La2HfZrO7 (Cm)

This crystal was built from La2Zr2O7 (C2/m) by replacing 50% of the Zr by Hf in an ordered pattern.

We optimised the atoms and lattice with plane-wave r2SCAN in our DFT code, keeping the symmetry. We then ran the hybrid HSE06 (our DFT code) on the result. For comparison we relaxed it with PBEsol (our DFT code) and the machine-learned potential MACE-MPA-0.

Computing times, on virtual CPUs of a shared AMD EPYC server
Method | k-points | One run
r2SCAN (our DFT code) | 4×4×5 | 92 s on 1 CPU
PBEsol (our DFT code) | 4×4×5 | 38 s on 1 CPU
TM (VASP) | 4×4×5 | not given
r2SCAN+D3(BJ)-ATM (our DFT code) | 4×4×5 | 1.8 min on 1 CPU
HSE06 (our DFT code) | 3×3×3 | 1.8 min on 1 CPU
r2SCANh (our DFT code) | 3×3×3 | 1.9 min on 1 CPU
HSE06+BSE (VASP) | 4×4×4 | not given
MACE-MPA-0 | n/a | under 1 s on 1 CPU
One run is the wall time to compute the 11-atom cell from scratch, at fixed geometry with those k-points, plus any analysis of its bands, orbitals and charges, which differs between methods. The time of a method with +BSE in its name includes its semilocal bands and screening, but not the run whose gap it borrows.

The crystal is monoclinic (Cm). Its primitive cell in extended XYZ format, in Å:
11
Lattice="3.578 -5.0344 0.0019 3.578 5.0344 0.0019 -1.0456 0 5.5393" pbc="T T T"
O -0.506 0 2.763
O 2.39 0 3.979
O 3.692 0 1.561
O 1.443 1.646 1.143
O 4.664 -1.644 4.409
O 4.664 1.644 4.409
O 1.443 -1.646 1.143
Hf 1.402 0 2.22
Zr 4.734 0 3.315
La 3.574 -1.937 0.002
La 3.574 1.937 0.002

La has 6 O at 2.34 to 2.49 Å; Hf has 5 O at 1.97 to 2.38 Å; Zr has 5 O at 1.98 to 2.44 Å.

Property | r2SCAN | HSE06 | PBEsol | MACE-MPA-0
Band gap (eV) | 4.59 | 5.63 | 4.09 | n/a
Formation energy (eV/atom) | −3.663 | n/a | −3.437 | −3.598
Volume per atom (Å³) | 18.14 | n/a | 17.83 | 18.54
Mean static permittivity | 11.5 | n/a | 11.7 | n/a
Bulk modulus (GPa) | n/a | n/a | 103 | 93
Harmonic-mean electron mass (m_e) | 0.536 | n/a | 0.534 | n/a

In r2SCAN the gap is indirect; the valence edge is mainly O p. Excitons were added by the Bethe-Salpeter equation (HSE06+BSE, in VASP), on PBEsol bands moved rigidly to the gap of HSE06. The equation's k-mesh and limited bands can put its refractive index 5% off, or 10% near the absorption edge. HSE06's gap is often 1 to 3 eV too narrow in a wide-gap crystal, and about 1 eV in a thin film, which puts the excitons too low by as much, and an index up to 15% too high. In HSE06+BSE, the mean refractive index at 589 nm is 1.97.

A sample of this composition has been made, with a cell that fits Fd-3m (Wang, 2013).

At 0 K, r2SCAN finds no imaginary vibration at the zone centre.